Relaxed structures: NiHfAs2

Films of NiHfAs2 with (001) faces were cut to different thicknesses. Each has the bulk's composition, and bare surfaces. Indices refer to the conventional cell of the ordered crystal (Pnma). The in-plane lattice was held at the bulk's, and all atoms relaxed.

NiHfAs2 (Pnma), relaxed in PBEsol:
{"group": "Pnma", "cell": {"a": 5.508, "b": 3.618, "c": 12.956}, "sites": [["As", "4c", 0.1374, 0.25, 0.3065], ["As", "4c", 0.2252, 0.25, 0.0372], ["Hf", "4c", 0.0101, 0.25, 0.8357], ["Ni", "4c", 0.0245, 0.25, 0.5981]]}

NiHfAs2 (Pnma), relaxed in r2SCAN+rVV10:
{"group": "Pnma", "cell": {"a": 5.62, "b": 3.606, "c": 12.969}, "sites": [["As", "4c", 0.1428, 0.25, 0.3055], ["As", "4c", 0.2365, 0.25, 0.0377], ["Hf", "4c", 0.008, 0.25, 0.838], ["Ni", "4c", 0.0261, 0.25, 0.6007]]}

The (001) surface of NiHfAs2 (Pnma), 6.5 Å film, relaxed in r2SCAN:
8
Lattice="5.6482 0 0 0 3.6124 0 0 0 18.0145" pbc="T T F"
As 1.822 2.709 6.263
Hf 0.187 0.903 7.35
Ni 2.83 0.903 7.552
As 4.113 2.709 8.334
As 1.535 0.903 9.681
Ni 2.818 2.709 10.462
Hf 5.461 2.709 10.664
As 3.826 0.903 11.751

The (001) surface of NiHfAs2 (Pnma), 6.5 Å film, relaxed in PBEsol:
8
Lattice="5.509 0 0 0 3.6185 0 0 0 18.0145" pbc="T T F"
As 1.78 2.714 6.271
Hf 0.143 0.905 7.336
Ni 2.761 0.905 7.541
As 3.986 2.714 8.37
As 1.523 0.905 9.645
Ni 2.748 2.714 10.473
Hf 5.366 2.714 10.679
As 3.729 0.905 11.743

The (001) surface of NiHfAs2 (Pnma), 6.5 Å film, relaxed in r2SCAN+rVV10:
8
Lattice="5.6197 0 0 0 3.6062 0 0 0 18.0145" pbc="T T F"
As 1.817 2.705 6.264
Hf 0.179 0.902 7.346
Ni 2.818 0.902 7.553
As 4.09 2.705 8.345
As 1.529 0.902 9.67
Ni 2.802 2.705 10.461
Hf 5.44 2.705 10.669
As 3.802 0.902 11.75

The (001) surface of NiHfAs2 (Pnma), 13.0 Å film, relaxed in r2SCAN:
16
Lattice="5.6482 0 0 0 3.6124 0 0 0 24.4921" pbc="T T F"
As 1.878 2.709 6.262
Hf 0.188 0.903 7.277
Ni 2.895 0.903 7.553
As 4.156 2.709 8.408
As 1.452 0.903 9.571
Ni 2.732 2.709 10.37
Hf 5.604 2.709 11.04
As 3.688 0.903 11.57
As 0.864 0.903 12.922
Hf 2.78 2.709 13.452
Ni 5.556 2.709 14.122
As 4.277 0.903 14.921
As 1.332 2.709 16.084
Ni 0.07 0.903 16.939
Hf 3.013 0.903 17.215
As 4.702 2.709 18.23

The (001) surface of NiHfAs2 (Pnma), 13.0 Å film, relaxed in PBEsol:
16
Lattice="5.509 0 0 0 3.6185 0 0 0 24.4921" pbc="T T F"
As 1.888 2.714 6.304
Hf 0.159 0.905 7.235
Ni 2.833 0.905 7.593
As 4.078 2.714 8.461
As 1.391 0.905 9.562
Ni 2.657 2.714 10.386
Hf 5.459 2.714 11.059
As 3.572 0.905 11.58
As 0.817 0.905 12.912
Hf 2.705 2.714 13.433
Ni 5.411 2.714 14.106
As 4.145 0.905 14.93
As 1.324 2.714 16.031
Ni 0.078 0.905 16.899
Hf 2.913 0.905 17.257
As 4.642 2.714 18.188

The (001) surface of NiHfAs2 (Pnma), 13.0 Å film, relaxed in r2SCAN+rVV10:
16
Lattice="5.6197 0 0 0 3.6062 0 0 0 24.4921" pbc="T T F"
As 1.882 2.705 6.279
Hf 0.183 0.902 7.279
Ni 2.884 0.902 7.572
As 4.141 2.705 8.432
As 1.44 0.902 9.575
Ni 2.713 2.705 10.379
Hf 5.573 2.705 11.045
As 3.664 0.902 11.574
As 0.854 0.902 12.918
Hf 2.763 2.705 13.447
Ni 5.523 2.705 14.113
As 4.25 0.902 14.917
As 1.331 2.705 16.06
Ni 0.074 0.902 16.92
Hf 2.993 0.902 17.213
As 4.692 2.705 18.213

The (001) surface of NiHfAs2 (Pnma), 19.4 Å film, relaxed in r2SCAN:
24
Lattice="5.6482 0 0 0 3.6124 0 0 0 30.9698" pbc="T T F"
As 1.894 2.709 6.246
Hf 0.191 0.903 7.247
Ni 2.897 0.903 7.539
As 4.162 2.709 8.387
As 1.425 0.903 9.555
Ni 2.714 2.709 10.339
Hf 5.598 2.709 11.04
As 3.668 0.903 11.537
As 0.821 0.903 12.932
Hf 2.777 2.709 13.393
Ni 5.51 2.709 14.158
As 4.187 0.903 14.992
As 1.461 2.709 15.978
Ni 0.138 0.903 16.812
Hf 2.871 0.903 17.576
As 4.827 2.709 18.038
As 1.98 2.709 19.432
Hf 0.05 0.903 19.93
Ni 2.935 0.903 20.631
As 4.224 2.709 21.415
As 1.487 0.903 22.582
Ni 2.751 2.709 23.431
Hf 5.457 2.709 23.723
As 3.755 0.903 24.724

The (001) surface of NiHfAs2 (Pnma), 19.4 Å film, relaxed in PBEsol:
24
Lattice="5.509 0 0 0 3.6185 0 0 0 30.9698" pbc="T T F"
As 1.908 2.714 6.302
Hf 0.159 0.905 7.203
Ni 2.83 0.905 7.606
As 4.091 2.714 8.454
As 1.343 0.905 9.557
Ni 2.636 2.714 10.357
Hf 5.45 2.714 11.079
As 3.547 0.905 11.554
As 0.765 0.905 12.95
Hf 2.693 2.714 13.377
Ni 5.378 2.714 14.185
As 4.031 0.905 15.003
As 1.478 2.714 15.967
Ni 0.131 0.905 16.784
Hf 2.816 0.905 17.592
As 4.744 2.714 18.019
As 1.962 2.714 19.416
Hf 0.059 0.905 19.891
Ni 2.873 0.905 20.613
As 4.166 2.714 21.413
As 1.418 0.905 22.516
Ni 2.679 2.714 23.364
Hf 5.35 2.714 23.767
As 3.601 0.905 24.668

The (001) surface of NiHfAs2 (Pnma), 19.4 Å film, relaxed in r2SCAN+rVV10:
24
Lattice="5.6197 0 0 0 3.6062 0 0 0 30.9698" pbc="T T F"
As 1.9 2.705 6.275
Hf 0.187 0.902 7.26
Ni 2.887 0.902 7.573
As 4.15 2.705 8.424
As 1.412 0.902 9.572
Ni 2.697 2.705 10.358
Hf 5.569 2.705 11.058
As 3.646 0.902 11.551
As 0.812 0.902 12.943
Hf 2.761 2.705 13.399
Ni 5.479 2.705 14.165
As 4.159 0.902 14.997
As 1.461 2.705 15.973
Ni 0.14 0.902 16.805
Hf 2.859 0.902 17.571
As 4.808 2.705 18.027
As 1.974 2.705 19.418
Hf 0.051 0.902 19.912
Ni 2.923 0.902 20.612
As 4.208 2.705 21.398
As 1.47 0.902 22.546
Ni 2.732 2.705 23.397
Hf 5.433 2.705 23.71
As 3.72 0.902 24.695
